Relaxed structures: InAl2As3

In InAl2As3, one Al atom in 8 (site 2 of 2) was replaced by Si or Zn. All runs used one cell of 24 atoms, in which the atoms and the lattice relaxed.

Si substituting for Al (site 2 of 2) in InAl2As3 (P3m1), 1 in 8, spin-polarized, relaxed in PBEsol (VASP):
{"group": "P3m1", "cell": {"a": 8.244, "c": 10.005}, "sites": [["Al", "1c", "2/3", "1/3", 0.9965], ["Al", "3d", 0.0031, 0.5016, 0.6735], ["Al", "3d", 0.167, 0.334, 0.9896], ["As", "1a", 0, 0, 0.9103], ["As", "1b", "1/3", "2/3", 0.5945], ["As", "1c", "2/3", "1/3", 0.2413], ["As", "3d", 0.1655, 0.331, 0.2341], ["As", "3d", 0.33, 0.165, 0.6002], ["As", "3d", 0.5005, 0.001, 0.9185], ["In", "1b", "1/3", "2/3", 0.3308], ["In", "3d", 0.3313, 0.1657, 0.3363], ["Si", "1a", 0, 0, 0.6701]]}

Zn substituting for Al (site 2 of 2) in InAl2As3 (P3m1), 1 in 8, relaxed in PBEsol (VASP):
{"group": "P3m1", "cell": {"a": 8.184, "c": 10.116}, "sites": [["Al", "1c", "2/3", "1/3", 0.9891], ["Al", "3d", 0.1652, 0.3304, 0.992], ["Al", "3d", 0.5022, 0.0043, 0.6696], ["As", "1a", 0, 0, 0.9154], ["As", "1b", "1/3", "2/3", 0.5986], ["As", "1c", "2/3", "1/3", 0.2317], ["As", "3d", 0.001, 0.5005, 0.9148], ["As", "3d", 0.1668, 0.3335, 0.2352], ["As", "3d", 0.3298, 0.1649, 0.5975], ["In", "1b", "1/3", "2/3", 0.3406], ["In", "3d", 0.3349, 0.1675, 0.3412], ["Zn", "1a", 0, 0, 0.6737]]}
